BaSr5Ni2O8 (C2)

This crystal was modelled from Ba3NiO4 (R-3c) by replacing 83.3% of the Ba by Sr in an ordered pattern.

We optimised the atoms and lattice with plane-wave HSE06 in our DFT code, keeping the symmetry. We then ran G0W0@r2SCAN (VASP) on the result.

Computing times, on virtual CPUs of a shared AMD EPYC server
Method | k-points | One run
HSE06 (our DFT code) | 3×3×3 | 4.9 min on 2 CPUs
r2SCAN (our DFT code) | 4×4×4 | 4.3 min on 2 CPUs
r2SCAN+rVV10 (our DFT code) | 4×4×4 | 2.1 min on 2 CPUs
G0W0@r2SCAN (VASP) | 2×2×2 | not given
PBEsol+DMFT (w2dynamics) | 6×6×6 | not given
One run is the wall time to compute the 16-atom cell from scratch, at fixed geometry with those k-points, plus any analysis of its bands, orbitals and charges, which differs between methods. Semilocal runs correct the energies, forces and stresses of HSE06 (our DFT code) for a coarse k-mesh, and a single run's time leaves them out. DMFT's k-points and times are for primitive cells, which can have fewer atoms, and one run covers its bands and all the iterations of its loop.

The G0W0@r2SCAN gap is rough, as its basis and k-mesh aren't fully converged. The HSE06 k-mesh is coarse, which can put its gap about 0.05 eV off. Bulk BaSr5Ni2O8 was computed with parallel spins. At its relaxed geometry under PBEsol, one antiparallel start ends within 15 meV per magnetic atom, so the true order is left open. That test may not hold for HSE06, which finds much larger moments.

Property | Method and value
Band gap (eV) | HSE06 gives 3.44, G0W0@r2SCAN gives 2.88
Formation energy (eV/atom) | HSE06 gives −2.332
Spin moment per atom (μB) | HSE06 gives 0.25
Volume per atom (Å³) | HSE06 gives 16.00

SOGGA typically makes a semiconductor's gap 1.2 eV too narrow. SOGGA in the program VASP disagrees on the band gap, giving 0.55 eV. PBEsol in our DFT code disagrees on the band gap, giving 0.58 eV. Dynamical mean-field theory (PBEsol+DMFT in w2dynamics; U = 8.9 eV and J = 0.93 eV on Ni d; a static U of 8 eV on O p) describes the paramagnet at 600 K. Such results depend on U and J, and a gap is typically 0.6 eV off. The paramagnet is an insulator, whose states are 43% Ni d just below the gap and 67% just above. It has a gap of about 3.0 eV and unscreened d moments of up to 1.9 μB.

At 0 K, HSE06 finds it unstable, with imaginary vibration at the zone centre (down to 570i cm⁻¹), though PBEsol in our DFT code finds no imaginary vibration at the zone centre. Its HSE06 energy of mixing from Ba3NiO4 and Sr3NiO4 in the R-3c structure is +11 meV/atom.

data_BaSr5Ni2O8
_symmetry_space_group_name_H-M 'C2'
_symmetry_Int_Tables_number 5
_cell_length_a 11.333
_cell_length_b 7.566
_cell_length_c 6.746
_cell_angle_alpha 90
_cell_angle_beta 117.7
_cell_angle_gamma 90
loop_
_atom_site_label
_atom_site_fract_x
_atom_site_fract_y
_atom_site_fract_z
O1 0.2562 0.2496 0.2503
O2 0 0.5142 0
O3 0 0.4883 0.5
O4 0.1231 0.8679 0.2466
O5 0.1275 0.1271 0.7337
Ni1 0 0.7534 0
Ni2 0 0.2482 0.5
Ba1 0 0.1684 0
Sr1 0 0.8325 0.5
Sr2 0.2922 0.043 0.5835
Sr3 0.2921 0.96 0.0845